Relaxed structures from a DFT study of interstitial Cl in CeO2 (Fm-3m)

They can include metastable forms and reference structures, such as a clean host or a free molecule. Learned potentials proposed many of the starting structures, and made any amorphous part.

A periodic cell (Ce20ClO40, charge +4, net moment 1 μB), relaxed in HSE06:
61
Lattice="-2.7188 5.4377 8.1565 8.1565 5.4377 2.7188 -8.1565 5.4377 -2.7188" pbc="T T T"
O -4.122 4.122 -1.333
O -4.212 6.84 -1.311
Ce -2.854 2.864 -0.044
Ce -0.005 5.451 0.017
Ce -2.805 8.07 0.028
Ce -5.447 5.417 0.085
Cl 0.017 1.864 0.159
O -1.153 1.52 1.226
O 1.177 1.533 1.233
O -4.129 4.113 1.336
O 1.387 6.804 1.342
O -6.806 6.866 1.292
O -1.413 9.465 1.342
O -1.393 4.123 1.414
O 1.398 4.133 1.425
O -4.088 6.777 1.409
O -1.353 6.8 1.401
O -4.117 9.506 1.353
O 1.354 9.476 1.374
Ce -2.692 5.465 2.747
Ce 2.748 5.475 2.693
Ce -5.439 8.163 2.737
Ce -2.804 10.82 2.727
Ce 0.019 8.104 2.774
Ce -0.002 2.947 2.934
O -9.482 9.398 4.049
O -1.39 9.554 4.048
O -1.402 12.28 3.975
O -1.338 4.148 4.146
O -4.062 6.826 4.148
O 1.416 6.819 4.085
O 4.193 6.826 4.063
O -6.78 9.545 4.117
O -4.07 9.532 4.051
O 1.341 9.543 4.093
O -4.111 12.199 4.068
O 1.351 4.161 4.167
O -1.309 6.848 4.17
Ce 2.74 8.166 5.429
Ce -2.701 8.26 5.36
Ce -0.03 10.904 5.406
Ce -2.753 13.483 5.351
Ce 0.063 5.484 5.491
Ce -5.466 10.891 5.47
O -1.387 12.196 6.746
O 1.34 6.866 6.809
O -4.108 9.517 6.776
O -1.313 9.529 6.778
O 4.102 9.507 6.756
O 1.42 9.579 6.792
O -4.142 12.19 6.816
O 1.365 12.241 6.758
O -4 6.829 6.917
O -1.398 6.847 6.933
Ce 0.157 8.331 8.13
Ce 2.746 10.883 8.097
Ce 0.054 13.521 8.132
Ce -2.734 15.698 8.068
O 4.06 9.387 9.443
O 1.41 9.573 9.488
O 1.417 12.283 9.47

A periodic cell (Ce20ClO40, charge +3), relaxed in HSE06:
61
Lattice="-2.7188 5.4377 8.1565 8.1565 5.4377 2.7188 -8.1565 5.4377 -2.7188" pbc="T T T"
O -4.115 4.109 -1.345
O -4.199 6.818 -1.333
Ce -2.863 2.812 -0.094
Ce -0.01 5.441 0.036
Ce -2.803 8.079 0.012
Ce -5.438 5.408 0.074
Cl 0.029 1.911 0.389
O -1.179 1.538 1.324
O 1.237 1.574 1.331
O -4.126 4.095 1.309
O -6.798 6.882 1.338
O -1.408 9.499 1.315
O 1.34 9.517 1.33
O -1.383 4.153 1.438
O -4.098 6.765 1.372
O -1.374 6.826 1.367
O 1.343 6.835 1.35
O -4.104 9.494 1.369
O 1.397 4.18 1.451
Ce -2.706 5.464 2.724
Ce 2.74 5.481 2.701
Ce 0.005 8.142 2.741
Ce -5.432 8.167 2.749
Ce -2.798 10.781 2.757
Ce 0.007 2.995 3.019
O -9.509 9.381 4.037
O -1.378 12.274 4.017
O -4.061 6.806 4.085
O -1.326 6.844 4.095
O 4.207 6.802 4.063
O 1.416 6.859 4.082
O -4.064 9.498 4.08
O -1.389 9.54 4.069
O -6.791 9.559 4.13
O 1.35 9.572 4.059
O -4.077 12.171 4.051
O -1.352 4.165 4.162
O 1.371 4.188 4.184
Ce -2.699 8.155 5.417
Ce 2.761 8.18 5.418
Ce -0.023 10.902 5.41
Ce -2.757 13.468 5.355
Ce 0.045 5.548 5.519
Ce -5.452 10.868 5.453
O 4.103 9.485 6.741
O -4.138 6.732 6.787
O -1.256 6.791 6.804
O 1.43 6.88 6.811
O -4.101 9.466 6.808
O -1.324 9.505 6.803
O 1.401 9.582 6.761
O -4.145 12.16 6.796
O -1.383 12.177 6.76
O 1.366 12.263 6.776
Ce -2.752 15.806 7.978
Ce 0.179 8.307 8.076
Ce 2.751 10.915 8.12
Ce 0.018 13.544 8.129
O 4.052 9.358 9.427
O 1.4 9.565 9.484
O 1.331 12.278 9.489

A periodic cell (Ce20ClO40, charge +2, net moment 1 μB), relaxed in HSE06:
61
Lattice="-2.7188 5.4377 8.1565 8.1565 5.4377 2.7188 -8.1565 5.4377 -2.7188" pbc="T T T"
O -4.158 4.105 -1.351
O -4.079 6.819 -1.35
O -6.742 6.807 -1.332
Ce -2.916 2.809 -0.102
Ce -5.441 5.439 0.049
Ce -0.027 5.494 0.041
Ce -2.735 8.148 0.013
Cl -0.107 2.438 0.294
O -1.171 1.574 1.17
O -4.152 4.081 1.302
O -4.103 6.779 1.349
O 1.311 6.84 1.324
O -1.37 6.91 1.348
O 1.33 9.52 1.322
O 4.022 6.846 1.363
O -6.818 6.851 1.389
O -4.085 9.503 1.374
O -1.375 9.631 1.366
O 1.454 4.198 1.52
O -1.448 4.256 1.452
Ce -2.71 5.471 2.717
Ce 2.738 5.464 2.722
Ce 0.001 8.177 2.721
Ce -5.426 8.15 2.758
Ce -2.786 10.791 2.786
Ce 0.054 2.881 2.964
O -4.06 6.802 4.039
O -1.369 12.245 3.985
O -1.322 4.088 4.142
O -1.344 6.825 4.05
O 1.418 6.841 4.075
O 4.205 6.81 4.088
O -9.51 9.386 4.068
O -6.779 9.522 4.123
O -4.054 9.487 4.073
O -1.379 9.514 4.142
O 1.336 9.566 4.06
O -4.08 12.185 4.084
O 1.38 4.117 4.174
Ce -2.717 8.093 5.412
Ce 2.739 8.157 5.427
Ce -0.009 10.869 5.427
Ce -2.739 13.516 5.398
Ce 0.037 5.479 5.471
Ce -5.444 10.868 5.454
O -1.282 6.64 6.71
O -4.157 6.663 6.661
O -1.367 12.131 6.748
O 1.407 6.846 6.816
O -4.193 9.505 6.76
O 1.339 9.519 6.761
O 4.083 9.479 6.768
O -4.072 12.195 6.812
O 1.359 12.224 6.798
O -1.424 9.375 6.931
Ce -2.668 16.06 8.024
Ce 2.74 10.872 8.126
Ce -0.01 13.555 8.126
Ce 0.152 8.201 8.152
O 4.129 9.415 9.501
O 1.424 9.528 9.488

A periodic cell (Ce20ClO40, charge +1), relaxed in HSE06:
61
Lattice="-2.7188 5.4377 8.1565 8.1565 5.4377 2.7188 -8.1565 5.4377 -2.7188" pbc="T T T"
O -4.179 4.092 -1.358
O -6.628 6.712 -1.228
Ce -2.906 2.824 -0.095
Ce -5.458 5.466 0.021
Ce -0.044 5.518 0.035
Ce -2.715 8.177 0.008
Cl -0.147 2.579 0.155
O -1.121 1.622 1.123
O -4.14 4.06 1.328
O -4.093 6.801 1.345
O 1.308 6.803 1.324
O 1.31 9.46 1.311
O -1.459 4.305 1.447
O -6.838 6.849 1.449
O 4.016 6.843 1.382
O -1.366 6.946 1.357
O -4.08 9.514 1.368
O -1.366 9.682 1.387
O 1.484 4.156 1.538
Ce -2.724 5.468 2.709
Ce 2.747 5.454 2.732
Ce -0.001 8.178 2.729
Ce -5.425 8.141 2.752
Ce -2.783 10.804 2.78
Ce 0.095 2.826 2.908
O -4.065 6.797 4.025
O -4.049 9.479 4.05
O -1.366 12.222 3.953
O -1.31 4.06 4.125
O -1.356 6.81 4.06
O 1.412 6.832 4.071
O 4.209 6.808 4.094
O -9.498 9.393 4.068
O -6.78 9.503 4.107
O 1.319 9.55 4.075
O -4.079 12.197 4.086
O 1.39 4.1 4.161
O -1.386 9.498 4.156
Ce -2.744 8.087 5.396
Ce 2.719 8.159 5.438
Ce -5.452 10.882 5.443
Ce -0.004 10.85 5.441
Ce -2.723 13.543 5.401
Ce 0.035 5.448 5.461
O -4.185 6.674 6.628
O -1.27 6.612 6.731
O -4.252 9.581 6.698
O -1.355 12.132 6.739
O 1.389 6.823 6.81
O 1.3 9.494 6.782
O 4.071 9.483 6.783
O -4.029 12.239 6.823
O 1.362 12.204 6.827
O -6.721 12.271 6.791
O -1.492 9.365 6.943
Ce 2.725 10.855 8.136
Ce -0.011 13.547 8.129
Ce -2.632 16.119 8.065
Ce 0.08 8.129 8.213
O 4.15 9.449 9.522
O 1.423 9.522 9.502

A periodic cell (Ce20ClO40, net moment 1 μB), relaxed in HSE06:
61
Lattice="-2.7188 5.4377 8.1565 8.1565 5.4377 2.7188 -8.1565 5.4377 -2.7188" pbc="T T T"
O -6.817 6.818 -1.411
Ce -0.014 0.018 0.004
Ce -2.719 2.718 -0.003
Ce -5.424 5.419 -0.011
Ce -0.014 5.434 -0.005
Ce -2.718 8.156 -0.004
O -6.65 6.686 1.235
O -1.348 4.053 1.316
O 1.345 4.063 1.297
O -1.342 6.804 1.345
O -4.075 4.065 1.351
O 4.061 4.07 1.368
O -4.034 6.813 1.351
O 1.374 6.81 1.417
O 4.067 6.821 1.396
O -4.026 9.489 1.383
O -1.349 9.531 1.363
O 1.378 9.494 1.406
Ce 0.038 2.752 2.62
Ce -2.713 5.449 2.7
Ce 2.734 5.44 2.719
Ce -5.344 8.121 2.689
Cl -8.156 8.156 2.717
Ce -0.003 8.17 2.724
Ce -2.724 10.867 2.704
O 1.484 4.176 3.929
O -1.461 4.239 3.964
O -4.042 6.817 4.05
O 1.342 6.822 4.113
O 4.086 6.782 4.101
O 6.793 6.821 4.101
O -1.343 6.871 4.074
O -6.785 9.508 4.083
O -4.089 9.514 4.057
O 1.343 9.485 4.121
O -1.362 9.56 4.077
O -4.067 12.235 4.093
O -1.371 12.24 4.067
O -9.663 9.625 4.197
Ce -0.031 5.534 5.401
Ce 2.723 8.141 5.437
Ce -2.723 8.17 5.433
Ce -5.432 10.884 5.446
Ce 0.031 10.777 5.468
Ce -2.812 13.628 5.462
O -1.343 6.827 6.748
O -4.081 6.81 6.799
O 1.361 6.75 6.792
O 1.343 9.44 6.796
O -6.792 9.491 6.768
O -4.086 9.53 6.768
O -1.342 9.489 6.757
O 4.043 9.495 6.819
O -6.808 12.218 6.788
O -4.13 12.258 6.768
O -1.484 12.136 6.94
O 1.462 12.072 6.906
Ce 0.003 8.141 8.145
Ce 2.714 10.861 8.171
Ce -0.039 13.56 8.25
O 4.035 9.498 9.519

A periodic cell (Ce20ClO40, charge -1), relaxed in HSE06:
61
Lattice="-2.7188 5.4377 8.1565 8.1565 5.4377 2.7188 -8.1565 5.4377 -2.7188" pbc="T T T"
O -6.822 6.813 -1.406
O -4.092 6.794 -1.361
O -4.086 4.052 -1.327
Ce -0.01 0.009 -0.004
Ce -2.718 2.719 -0.003
Ce -5.427 5.428 0
Ce -2.719 8.155 -0.001
O -6.679 6.681 1.233
O -1.352 4.052 1.321
O 1.334 4.062 1.312
O -4.077 4.079 1.371
O 4.064 4.078 1.358
O -4.043 6.822 1.364
O -1.344 6.794 1.355
O 1.384 6.814 1.4
O 4.071 6.822 1.392
O -4.042 9.49 1.363
O -1.344 9.516 1.356
O 1.385 9.499 1.401
Ce 0.001 2.718 2.64
Ce -2.718 5.447 2.705
Ce 2.729 5.446 2.716
Cl -8.158 8.156 2.716
Ce -5.362 8.154 2.718
Ce 0.008 8.155 2.726
Ce -2.717 10.864 2.706
O -1.483 4.194 3.955
O 1.48 4.192 3.952
O 6.804 6.822 4.039
O -1.483 12.119 3.955
O -4.033 6.812 4.05
O -1.325 6.823 4.087
O 1.349 6.822 4.108
O 4.08 6.795 4.09
O -4.035 9.498 4.05
O -1.326 9.489 4.087
O 1.348 9.488 4.109
O -4.122 12.249 4.1
O -9.636 9.628 4.201
O -6.673 9.632 4.193
Ce 0.001 5.508 5.435
Ce -2.709 8.155 5.426
Ce 2.709 8.156 5.443
Ce 0 10.803 5.435
Ce -5.438 10.883 5.445
Ce -2.796 13.595 5.432
O -4.08 6.795 6.779
O -1.347 6.821 6.761
O 1.327 6.824 6.784
O -4.079 9.517 6.779
O -1.348 9.486 6.762
O 1.326 9.49 6.783
O 4.033 9.498 6.819
O -4.113 12.261 6.786
O -1.478 12.117 6.917
O 1.485 12.122 6.912
Ce -0.008 8.155 8.145
Ce -2.729 10.865 8.152
Ce 2.716 10.867 8.163
Ce -0.002 13.594 8.229
O 4.041 9.49 9.505

A periodic cell (Ce20ClO40, net moment 1 μB), relaxed in HSE06:
61
Lattice="-2.7188 5.4377 8.1565 8.1565 5.4377 2.7188 -8.1565 5.4377 -2.7188" pbc="T T T"
O -6.823 6.832 -1.413
O -4.099 6.781 -1.362
Ce -0.001 0.011 0.008
Ce -2.713 2.719 -0.003
Ce -5.418 5.425 0.003
Ce -2.727 8.149 0.003
O -6.632 6.679 1.244
O -1.337 4.049 1.311
O 1.35 4.077 1.297
O -1.337 6.798 1.348
O -4.07 4.065 1.366
O 4.063 4.074 1.371
O -4.024 6.82 1.367
O 1.386 6.823 1.428
O 4.075 6.823 1.386
O -4.032 9.499 1.387
O -1.353 9.521 1.36
O 1.384 9.508 1.407
Ce 0.053 2.767 2.591
Cl -8.256 8.063 2.618
Ce 2.726 5.445 2.718
Ce -2.709 5.459 2.711
Ce -5.378 8.128 2.708
Ce 0.006 8.165 2.724
Ce -2.742 10.839 2.682
O 1.476 4.157 3.95
O -1.456 4.272 3.967
O -4.074 9.499 4.044
O -4.052 6.814 4.065
O 1.345 6.803 4.123
O 4.084 6.777 4.087
O 6.794 6.81 4.108
O -1.336 6.891 4.081
O -6.761 9.532 4.112
O 1.346 9.468 4.134
O -1.353 9.577 4.074
O -4.055 12.229 4.081
O -1.368 12.256 4.07
O -9.64 9.606 4.194
Ce -0.014 5.506 5.418
Ce 2.733 8.131 5.44
Ce -2.715 8.167 5.431
Ce -5.45 10.855 5.426
Ce 0.047 10.753 5.478
Ce -2.845 13.638 5.482
O -4.069 6.807 6.81
O -1.329 6.809 6.752
O 1.365 6.773 6.792
O -6.793 9.488 6.794
O -4.077 9.528 6.764
O -1.324 9.477 6.751
O 1.35 9.453 6.803
O 4.038 9.491 6.837
O -4.138 12.275 6.769
O 1.449 12.104 6.895
O -1.483 12.135 6.96
Ce 0.01 8.136 8.149
Ce -2.731 10.883 8.145
Ce 2.71 10.878 8.174
Ce -0.025 13.581 8.23
O 4.034 9.51 9.524

A periodic cell (Ce20ClO40, charge +5), relaxed in DD-RSH-CAM:
61
Lattice="-2.7188 5.4377 8.1565 8.1565 5.4377 2.7188 -8.1565 5.4377 -2.7188" pbc="T T T"
O -6.562 6.566 -1.492
Ce -0.112 5.46 0.047
Ce -2.662 2.658 0.097
Ce -2.662 8.261 0.097
Ce -5.462 5.461 0.643
O 1.595 9.79 1.229
O 1.304 4.054 1.345
O 1.303 6.866 1.346
O 4.04 6.877 1.35
O -1.28 9.511 1.324
O 4.041 4.04 1.35
O -4.074 4.072 1.443
O -1.393 4.104 1.417
O -4.075 6.849 1.444
O -1.393 6.813 1.416
O -6.846 6.855 1.423
O -4.034 9.555 1.362
Ce 2.719 5.459 2.733
Ce -2.667 10.897 2.7
Ce -0.074 2.861 2.825
Ce -2.702 5.459 2.824
Ce -0.074 8.058 2.824
Ce -5.446 8.273 2.778
O 6.877 6.846 4.043
O -1.354 4.108 4.101
O 1.363 4.121 4.087
O -4.105 6.828 4.12
O -1.353 6.811 4.101
O 1.363 6.797 4.088
O 4.122 6.803 4.081
O -9.575 9.503 4.057
O -6.761 9.517 4.072
O -1.378 9.519 4.066
O 1.31 9.501 4.141
O -4.042 9.56 4.066
O -4.042 12.235 4.065
O -1.379 12.275 4.065
Ce -5.241 10.897 5.332
Ce -2.759 8.156 5.443
Ce -0.149 10.897 5.427
Ce -2.758 13.638 5.444
Ce 0.022 5.458 5.498
Ce 2.711 8.084 5.497
Cl -8.168 10.895 6.183
O -7.068 9.787 6.664
O -7.069 12.003 6.668
O -4.142 6.803 6.799
O 1.393 6.841 6.792
O -1.42 6.852 6.773
O -4.209 9.518 6.816
O 4.051 9.528 6.839
O -1.448 9.574 6.783
O 1.29 9.569 6.786
O -1.448 12.218 6.783
O 1.291 12.226 6.787
O -4.21 12.278 6.815
Ce -0.042 8.406 8.029
Ce -0.043 13.386 8.028
Ce 2.673 10.897 8.118
O 4.015 9.554 9.517
Ce 5.267 10.897 10.695

A periodic cell (Ce20ClO40, charge +4, net moment 1 μB), relaxed in DD-RSH-CAM:
61
Lattice="-2.7188 5.4377 8.1565 8.1565 5.4377 2.7188 -8.1565 5.4377 -2.7188" pbc="T T T"
O -4.116 4.114 -1.334
O -4.207 6.834 -1.314
Ce -2.861 2.866 -0.044
Ce -0.007 5.455 0.018
Ce -2.805 8.069 0.03
Ce -5.439 5.407 0.094
Cl 0.019 1.869 0.161
O -1.142 1.542 1.224
O 1.173 1.547 1.224
O -4.134 4.117 1.33
O 1.386 6.806 1.342
O -6.796 6.864 1.289
O -1.414 9.467 1.34
O -1.397 4.134 1.416
O 1.399 4.139 1.428
O -4.085 6.78 1.413
O -1.351 6.805 1.4
O -4.117 9.507 1.353
O 1.353 9.475 1.376
Ce -2.692 5.468 2.748
Ce 2.749 5.473 2.691
Ce -5.439 8.165 2.739
Ce -2.811 10.811 2.737
Ce 0.022 8.102 2.775
Ce -0.001 2.949 2.943
O -4.064 9.536 4.048
O -1.397 12.275 3.981
O -1.341 4.141 4.143
O 1.417 6.816 4.082
O 4.198 6.829 4.075
O -9.482 9.399 4.053
O -6.78 9.541 4.116
O -1.389 9.546 4.056
O 1.341 9.54 4.095
O -4.113 12.201 4.072
O 1.347 4.159 4.17
O -4.073 6.829 4.154
O -1.313 6.84 4.163
Ce 2.741 8.167 5.428
Ce -2.7 8.262 5.354
Ce -0.032 10.902 5.404
Ce -2.754 13.48 5.353
Ce 0.071 5.476 5.484
Ce -5.466 10.889 5.47
O -1.387 12.198 6.746
O 1.341 6.863 6.801
O -4.11 9.52 6.774
O -1.311 9.535 6.776
O 4.101 9.509 6.755
O 1.421 9.576 6.796
O -4.143 12.192 6.816
O 1.361 12.238 6.755
O -4.008 6.832 6.92
O -1.392 6.855 6.925
Ce 0.165 8.332 8.126
Ce 2.736 10.872 8.087
Ce 0.053 13.518 8.13
Ce -2.735 15.702 8.065
O 4.063 9.389 9.442
O 1.404 9.565 9.489
O 1.411 12.276 9.475

A periodic cell (Ce20ClO40, charge +3), relaxed in DD-RSH-CAM:
61
Lattice="-2.7188 5.4377 8.1565 8.1565 5.4377 2.7188 -8.1565 5.4377 -2.7188" pbc="T T T"
O -4.111 4.1 -1.344
O -4.199 6.818 -1.331
Ce -2.859 2.812 -0.108
Ce -0.01 5.439 0.038
Ce -2.805 8.077 0.013
Ce -5.427 5.396 0.093
Cl 0.035 1.891 0.389
O -1.167 1.563 1.328
O 1.238 1.599 1.332
O -4.124 4.093 1.304
O 1.342 6.836 1.346
O -6.804 6.876 1.335
O -1.411 9.504 1.312
O 1.341 9.529 1.332
O -1.383 4.157 1.437
O -4.091 6.766 1.377
O -1.372 6.828 1.358
O -4.115 9.488 1.37
O 1.389 4.183 1.454
Ce -2.693 5.471 2.722
Ce 2.734 5.475 2.692
Ce 0.007 8.138 2.731
Ce -5.439 8.151 2.754
Ce -2.816 10.766 2.762
Ce 0.004 3.007 3.026
O -9.514 9.389 4.037
O -1.381 12.275 4.019
O -4.06 6.815 4.091
O -1.328 6.841 4.086
O 1.409 6.848 4.077
O 4.216 6.806 4.064
O -4.07 9.506 4.076
O -1.386 9.537 4.071
O -6.794 9.556 4.127
O 1.35 9.557 4.065
O -4.076 12.175 4.062
O -1.349 4.16 4.168
O 1.369 4.175 4.186
Ce -2.691 8.162 5.418
Ce 2.768 8.166 5.413
Ce -0.031 10.894 5.413
Ce -2.762 13.466 5.359
Ce 0.05 5.556 5.516
Ce -5.455 10.873 5.465
O 4.103 9.492 6.736
O -4.132 6.739 6.789
O -1.255 6.802 6.798
O 1.429 6.879 6.814
O -4.098 9.473 6.8
O -1.32 9.51 6.805
O 1.407 9.57 6.757
O -4.14 12.167 6.797
O -1.383 12.183 6.755
O 1.358 12.254 6.787
Ce -2.757 15.785 7.977
Ce 0.187 8.317 8.07
Ce 2.754 10.922 8.119
Ce 0.006 13.543 8.125
O 4.053 9.365 9.425
O 1.399 9.563 9.48
O 1.324 12.278 9.492

A periodic cell (Ce20ClO40, charge +2, net moment 1 μB), relaxed in DD-RSH-CAM:
61
Lattice="-2.7188 5.4377 8.1565 8.1565 5.4377 2.7188 -8.1565 5.4377 -2.7188" pbc="T T T"
O -4.163 4.102 -1.35
O -6.713 6.812 -1.334
O -4.063 6.811 -1.348
Ce -2.911 2.805 -0.112
Ce -0.028 5.495 0.046
Ce -2.734 8.144 0.014
Ce -5.425 5.413 0.07
Cl -0.107 2.438 0.297
O -1.17 1.576 1.174
O -4.147 4.072 1.304
O 1.305 6.845 1.32
O 1.328 9.523 1.319
O -6.825 6.834 1.397
O -4.103 6.768 1.353
O 4.015 6.842 1.38
O -1.374 6.918 1.351
O -4.091 9.498 1.357
O -1.377 9.633 1.37
O 1.457 4.203 1.524
O -1.439 4.266 1.457
Ce -2.706 5.477 2.716
Ce 2.734 5.456 2.72
Ce 0 8.18 2.715
Ce -5.426 8.147 2.758
Ce -2.791 10.789 2.787
Ce 0.053 2.89 2.973
O -4.067 6.815 4.044
O -1.35 6.822 4.04
O -1.374 12.245 3.987
O -1.321 4.093 4.146
O 1.414 6.826 4.07
O 4.21 6.813 4.106
O -9.509 9.386 4.071
O -6.779 9.53 4.122
O -4.046 9.499 4.053
O -1.372 9.515 4.148
O 1.349 9.554 4.052
O -4.091 12.195 4.095
O 1.38 4.103 4.175
Ce -2.72 8.091 5.417
Ce 2.738 8.15 5.429
Ce -0.009 10.869 5.426
Ce -2.739 13.513 5.401
Ce 0.034 5.484 5.474
Ce -5.442 10.872 5.455
O -1.299 6.639 6.695
O -4.168 6.666 6.664
O -4.202 9.512 6.743
O 1.333 9.517 6.748
O -1.36 12.136 6.744
O 1.395 6.853 6.811
O 4.082 9.493 6.771
O -4.063 12.197 6.818
O 1.366 12.227 6.809
O -1.43 9.379 6.936
Ce -2.672 16.052 8.013
Ce 0.157 8.209 8.141
Ce 2.743 10.882 8.123
Ce -0.012 13.553 8.127
O 4.129 9.414 9.503
O 1.426 9.524 9.465

A periodic cell (Ce20ClO40, charge +1), relaxed in DD-RSH-CAM:
61
Lattice="-2.7188 5.4377 8.1565 8.1565 5.4377 2.7188 -8.1565 5.4377 -2.7188" pbc="T T T"
O -4.191 4.1 -1.354
O -6.61 6.711 -1.23
Ce -2.916 2.828 -0.095
Ce -5.459 5.459 0.026
Ce -0.044 5.518 0.037
Ce -2.714 8.172 0.007
Cl -0.156 2.573 0.166
O -1.116 1.631 1.123
O -4.122 4.037 1.342
O -4.101 6.779 1.346
O 1.299 6.795 1.314
O -4.089 9.497 1.348
O 1.3 9.453 1.302
O -1.442 4.327 1.447
O 4.006 6.85 1.403
O -1.377 6.961 1.364
O -1.368 9.688 1.39
O 1.497 4.143 1.541
O -6.85 6.842 1.462
Ce 2.746 5.444 2.729
Ce -2.722 5.467 2.712
Ce -0.002 8.18 2.725
Ce -5.427 8.141 2.753
Ce -2.783 10.804 2.779
Ce 0.103 2.828 2.92
O -4.07 6.82 4.027
O -4.036 9.494 4.031
O -1.378 12.223 3.954
O -1.306 4.054 4.128
O -1.361 6.803 4.057
O 1.41 6.824 4.065
O 4.208 6.8 4.11
O -9.492 9.401 4.068
O -6.776 9.51 4.11
O 1.335 9.547 4.06
O -4.095 12.215 4.103
O 1.385 4.096 4.164
O -1.367 9.491 4.161
Ce -2.742 8.088 5.398
Ce 2.718 8.158 5.44
Ce -0.005 10.844 5.446
Ce -5.447 10.888 5.439
Ce -2.721 13.54 5.404
Ce 0.027 5.457 5.464
O -4.18 6.664 6.624
O -1.285 6.628 6.72
O -4.265 9.566 6.684
O -1.345 12.147 6.73
O 1.37 6.829 6.8
O 1.294 9.487 6.759
O 4.069 9.501 6.794
O -4.016 12.224 6.834
O 1.372 12.208 6.843
O -6.701 12.273 6.786
O -1.487 9.385 6.941
Ce 2.726 10.863 8.135
Ce -0.014 13.544 8.13
Ce -2.629 16.111 8.055
Ce 0.075 8.129 8.208
O 4.153 9.434 9.531
O 1.426 9.523 9.479

A periodic cell (Ce20ClO40, net moment 1 μB), relaxed in DD-RSH-CAM:
61
Lattice="-2.7188 5.4377 8.1565 8.1565 5.4377 2.7188 -8.1565 5.4377 -2.7188" pbc="T T T"
O -6.833 6.816 -1.42
O -4.095 6.783 -1.364
Ce -0.009 0.006 -0.001
Ce -2.719 2.718 -0.003
Ce -5.429 5.431 -0.005
Ce -2.718 8.156 -0.003
O -6.649 6.691 1.234
O -1.354 4.044 1.326
O 1.337 4.064 1.283
O -4.031 6.823 1.349
O -1.339 6.793 1.343
O -4.082 4.074 1.352
O 4.059 4.081 1.37
O 1.382 6.809 1.431
O 4.073 6.83 1.388
O -4.02 9.496 1.389
O -1.341 9.529 1.358
O 1.396 9.495 1.415
Ce 0.033 2.748 2.62
Ce -2.709 5.445 2.703
Ce 2.727 5.439 2.722
Ce -5.346 8.118 2.682
Cl -8.153 8.159 2.719
Ce 0.001 8.172 2.726
Ce -2.723 10.868 2.706
O 1.481 4.17 3.921
O -1.46 4.244 3.973
O -4.037 6.816 4.043
O 1.333 6.822 4.123
O 4.073 6.782 4.093
O 6.779 6.819 4.1
O -1.341 6.876 4.072
O -6.785 9.507 4.08
O -4.091 9.514 4.06
O 1.337 9.484 4.128
O -1.364 9.557 4.073
O -4.068 12.236 4.091
O -1.373 12.241 4.069
O -9.664 9.621 4.198
Ce -0.032 5.533 5.402
Ce 2.718 8.138 5.441
Ce -2.719 8.174 5.428
Ce -5.43 10.883 5.448
Ce 0.03 10.781 5.466
Ce -2.807 13.628 5.466
O -1.337 6.829 6.741
O -1.334 9.49 6.747
O -4.074 6.799 6.797
O 1.363 6.752 6.798
O 1.34 9.434 6.798
O -6.78 9.493 6.767
O -4.073 9.529 6.777
O 4.038 9.495 6.826
O -4.136 12.253 6.761
O -1.481 12.142 6.949
O 1.46 12.066 6.896
Ce -0.002 8.14 8.144
Ce -2.726 10.871 8.148
Ce 2.708 10.866 8.165
Ce -0.034 13.561 8.252
O 4.032 9.488 9.519

A periodic cell (Ce20ClO40, charge -1), relaxed in DD-RSH-CAM:
61
Lattice="-2.7188 5.4377 8.1565 8.1565 5.4377 2.7188 -8.1565 5.4377 -2.7188" pbc="T T T"
O -6.831 6.816 -1.413
O -4.095 6.79 -1.365
O -4.078 4.044 -1.335
Ce -2.719 2.719 -0.003
Ce -5.433 5.432 0.001
Ce -2.719 8.157 -0.003
O -6.685 6.683 1.229
O -1.359 4.043 1.328
O 1.326 4.059 1.307
O -4.082 4.085 1.373
O 4.06 4.083 1.353
O -4.05 6.83 1.356
O -1.342 6.789 1.359
O 1.393 6.816 1.406
O 4.079 6.828 1.385
O -4.049 9.482 1.355
O -1.341 9.521 1.36
O 1.394 9.496 1.407
Ce -0.007 2.718 2.646
Ce -2.715 5.442 2.711
Ce 2.725 5.442 2.72
Cl -8.157 8.156 2.716
Ce -5.369 8.155 2.709
Ce 0.014 8.156 2.734
Ce -2.715 10.868 2.711
O 1.473 4.19 3.949
O -1.485 4.191 3.962
O -4.027 6.815 4.041
O 6.797 6.829 4.046
O -4.029 9.494 4.041
O -1.487 12.121 3.962
O -1.32 6.823 4.088
O 1.347 6.821 4.114
O 4.076 6.791 4.093
O -1.32 9.491 4.089
O 1.346 9.489 4.115
O -4.128 12.253 4.109
O -9.629 9.625 4.204
O -6.671 9.631 4.186
Ce 0.001 5.503 5.435
Ce -2.701 8.156 5.421
Ce 2.701 8.155 5.448
Ce 0 10.809 5.435
Ce -5.441 10.88 5.44
Ce -2.79 13.594 5.442
O -4.075 6.791 6.777
O -1.346 6.82 6.755
O 1.32 6.824 6.782
O -4.075 9.522 6.776
O -1.346 9.488 6.755
O 1.32 9.491 6.78
O 4.028 9.495 6.829
O -4.106 12.268 6.795
O -1.47 12.118 6.921
O 1.489 12.124 6.907
Ce -2.723 5.441 8.15
Ce -0.014 8.155 8.136
Ce -2.724 10.868 8.149
Ce 2.714 10.869 8.159
Ce 0.007 13.593 8.224
O 4.05 9.483 9.513
